Crystal record: Sr2TeO5 (C2/c)

Sr2TeO5 was derived from Pb2TeO5 (C2/c) by replacing Pb by Sr.

PBEsol: plane-wave DFT (VASP), gave the structure
HSE06@PBE: hybrid DFT (GPAW), at the PBEsol geometry
SevenNet-0: machine-learned potential, relaxed for itself

Computing times, on virtual CPUs of a shared server
Method | k-points | One run
PBEsol (VASP) | 5×5×4 | not given
LAK (VASP) | 5×5×4 | not given
HSE06@PBE (GPAW) | 3×3×2 | 5.1 min on 4 CPUs
SevenNet-0 | n/a | under 1 s on 1 CPU
One run is the wall time to compute the 16-atom cell from scratch, at fixed geometry with those k-points, plus any analysis of its bands, orbitals and charges, which differs between methods.

Spin-orbit coupling is left out of the properties listed below, though the crystal holds Te.

The crystal is monoclinic (C2/c). Its primitive cell in fractional coordinates:
a, b, c = 6.864, 6.864, 7.452 Å; α, β, γ = 119.69°, 119.69°, 50.54°
O 0.2378 0.6528 0.8692
O 0.3472 0.7622 0.6308
O 0.7622 0.3472 0.1308
O 0.6528 0.2378 0.3692
O 0.7323 0.9143 0.874
O 0.0857 0.2677 0.626
O 0.2677 0.0857 0.126
O 0.9143 0.7323 0.374
O 0.1483 0.8517 0.25
O 0.8517 0.1483 0.75
Te 0 0 0
Te 0 0 0.5
Sr 0.3537 0.3264 0.0114
Sr 0.6736 0.6463 0.4886
Sr 0.6463 0.6736 0.9886
Sr 0.3264 0.3537 0.5114

Sr has 7 O at 2.45 to 2.80 Å; Te has 6 O at 1.90 to 2.06 Å.

Property | Method and value
Band gap (eV) | PBEsol gives 2.51, HSE06@PBE gives 4.23
Formation energy (eV/atom) | PBEsol gives −2.233, SevenNet-0 gives −2.157
Volume per atom (Å³) | PBEsol gives 14.18, SevenNet-0 gives 14.79
Bulk modulus (GPa) | SevenNet-0 gives 89
Harmonic-mean electron mass (m_e) | PBEsol gives 0.452

In PBEsol the gap is indirect; the valence edge is mainly O p; the conduction edge is mainly O p and Te s.

At 0 K, SevenNet-0 finds no imaginary vibration in a supercell of 64 atoms.